Relaxed structures: TaS2

In TaS2, a fraction x of the Ta atoms was replaced by Cr. Every composition used one cell of 9 atoms with 3 of these sites, and the atoms and the lattice relaxed.

Ta2CrS6 (P-31m), spin-polarized, relaxed in SCAN+rVV10 (VASP):
{"group": "P-31m", "cell": {"a": 5.85, "c": 5.924}, "sites": [["Cr", "1a", 0, 0, 0], ["S", "6k", 0, 0.3271, 0.245], ["Ta", "2c", "1/3", "2/3", 0]]}

TaCr2S6 (P-31m), spin-polarized, relaxed in rev-vdW-DF2 (VASP):
{"group": "P-31m", "cell": {"a": 5.788, "c": 5.658}, "sites": [["Cr", "2c", "1/3", "2/3", 0], ["S", "6k", 0, 0.3444, 0.2501], ["Ta", "1a", 0, 0, 0]]}

TaCr2S6 (P-31m), spin-polarized, relaxed in SCAN+rVV10 (VASP):
{"group": "P-31m", "cell": {"a": 5.851, "c": 5.699}, "sites": [["Cr", "2c", "1/3", "2/3", 0], ["S", "6k", 0, 0.3401, 0.245], ["Ta", "1a", 0, 0, 0]]}

CrS2 (P-3m1), relaxed in r2SCAN+D3(BJ) (VASP) (doubtful):
{"group": "P-3m1", "cell": {"a": 3.066, "c": 5.923}, "sites": [["Cr", "1a", 0, 0, 0], ["S", "2d", "1/3", "2/3", 0.2447]]}

CrS2 (P-3m1), relaxed in rev-vdW-DF2 (VASP):
{"group": "P-3m1", "cell": {"a": 3.058, "c": 5.898}, "sites": [["Cr", "1a", 0, 0, 0], ["S", "2d", "1/3", "2/3", 0.2487]]}

CrS2 (P-3m1), relaxed in SCAN+rVV10 (VASP):
{"group": "P-3m1", "cell": {"a": 3.061, "c": 5.96}, "sites": [["Cr", "1a", 0, 0, 0], ["S", "2d", "1/3", "2/3", 0.7562]]}
